Relaxed structures: Li8GeO6

A uniaxial stress strained Li8GeO6 along [1-100]. Positive strain is tensile. The atoms and the rest of the lattice relaxed, so that the only stress is the imposed one.

Li8GeO6 (P63cm), +1.5% uniaxial strain along [1-100], relaxed in LDA:
{"group": "Cmc2_1", "cell": {"a": 9.468, "b": 5.365, "c": 10.47}, "sites": [["Ge", "4a", 0, 0.0011, 0.9985], ["Li", "4a", 0, 0.3122, 0.2695], ["Li", "4a", 0, 0.3965, 0.6305], ["Li", "8b", 0.1562, 0.1556, 0.7695], ["Li", "8b", 0.1669, 0.4982, 0.4095], ["Li", "8b", 0.1991, 0.1989, 0.1299], ["O", "4a", 0, 0.0008, 0.6694], ["O", "4a", 0, 0.3107, 0.4513], ["O", "8b", 0.154, 0.1543, 0.9515], ["O", "8b", 0.1665, 0.4999, 0.2181]]}

Li8GeO6 (P63cm), +3% uniaxial strain along [1-100], relaxed in LDA:
{"group": "Cmc2_1", "cell": {"a": 9.608, "b": 5.346, "c": 10.433}, "sites": [["Ge", "4a", 0, 0.0022, 0.9985], ["Li", "4a", 0, 0.3121, 0.2693], ["Li", "4a", 0, 0.3953, 0.631], ["Li", "8b", 0.1563, 0.1553, 0.7693], ["Li", "8b", 0.167, 0.4963, 0.4097], ["Li", "8b", 0.1993, 0.199, 0.1297], ["O", "4a", 0, 0.0014, 0.67], ["O", "4a", 0, 0.3111, 0.4511], ["O", "8b", 0.1529, 0.1535, 0.9516], ["O", "8b", 0.1664, 0.4999, 0.2178]]}

Li8GeO6 (P63cm), +4.5% uniaxial strain along [1-100], relaxed in LDA:
{"group": "Cmc2_1", "cell": {"a": 9.748, "b": 5.327, "c": 10.394}, "sites": [["Ge", "4a", 0, 0.0034, 0.9985], ["Li", "4a", 0, 0.3117, 0.2691], ["Li", "4a", 0, 0.3943, 0.6314], ["Li", "8b", 0.1563, 0.1549, 0.7692], ["Li", "8b", 0.167, 0.4946, 0.4098], ["Li", "8b", 0.1995, 0.1994, 0.1295], ["O", "4a", 0, 0.0019, 0.6707], ["O", "4a", 0, 0.3113, 0.451], ["O", "8b", 0.1518, 0.1528, 0.9517], ["O", "8b", 0.1662, 0.4999, 0.2176]]}

Li8GeO6 (P63cm), +4.5% uniaxial strain along [1-100], other dimensions held, relaxed in LDA:
{"group": "Cmc2_1", "cell": {"a": 9.748, "b": 5.386, "c": 10.505}, "sites": [["Ge", "4a", 0, 0.003, 0.9984], ["Li", "4a", 0, 0.3118, 0.2692], ["Li", "4a", 0, 0.3938, 0.6311], ["Li", "8b", 0.1565, 0.1558, 0.7694], ["Li", "8b", 0.1668, 0.4955, 0.4098], ["Li", "8b", 0.1989, 0.1992, 0.1298], ["O", "4a", 0, 0.0014, 0.6691], ["O", "4a", 0, 0.3087, 0.451], ["O", "8b", 0.1514, 0.1529, 0.9517], ["O", "8b", 0.1664, 0.5, 0.2179]]}
